Relaxed structures: MnCO3

In MnCO3, one Mn atom in 8 was replaced by Fe, Ni or Cu. All runs used one cell of 40 atoms, in which the atoms and the lattice relaxed.

Fe substituting for Mn in MnCO3 (R-3c), 1 in 8, spin-polarized, relaxed in PBE (VASP):
{"group": "R-3", "cell": {"a": 9.591, "c": 15.71}, "sites": [["C", "6c", 0, 0, 0.2497], ["C", "18f", 0.0016, 0.5003, 0.7494], ["Fe", "3a", 0, 0, 0], ["Mn", "3b", 0, 0, 0.5], ["Mn", "9d", 0, 0.5, 0.5], ["Mn", "9e", 0, 0.5, 0], ["O", "18f", 0.0003, 0.1356, 0.2497], ["O", "18f", 0.0006, 0.3643, 0.7501], ["O", "18f", 0.0309, 0.835, 0.0817], ["O", "18f", 0.0322, 0.1996, 0.5833]]}

Ni substituting for Mn in MnCO3 (R-3c), 1 in 8, spin-polarized, relaxed in PBE (VASP):
{"group": "R-3", "cell": {"a": 9.567, "c": 15.654}, "sites": [["C", "6c", 0, 0, 0.249], ["C", "18f", 0.0039, 0.5009, 0.7485], ["Mn", "3b", 0, 0, 0.5], ["Mn", "9d", 0, 0.5, 0.5], ["Mn", "9e", 0, 0.5, 0], ["Ni", "3a", 0, 0, 0], ["O", "18f", 0.0007, 0.1361, 0.2491], ["O", "18f", 0.0018, 0.3641, 0.7497], ["O", "18f", 0.03, 0.8365, 0.0796], ["O", "18f", 0.0331, 0.2015, 0.583]]}

Cu substituting for Mn in MnCO3 (R-3c), 1 in 8, spin-polarized, relaxed in PBE (VASP):
{"group": "R-3", "cell": {"a": 9.574, "c": 15.674}, "sites": [["C", "6c", 0, 0, 0.2497], ["C", "18f", 0.0022, 0.5026, 0.7506], ["Cu", "3a", 0, 0, 0], ["Mn", "3b", 0, 0, 0.5], ["Mn", "9d", 0, 0.5, 0.5], ["Mn", "9e", 0, 0.5, 0], ["O", "18f", 0.001, 0.8648, 0.7501], ["O", "18f", 0.0023, 0.3669, 0.7496], ["O", "18f", 0.0279, 0.8317, 0.0852], ["O", "18f", 0.0308, 0.1988, 0.5829]]}
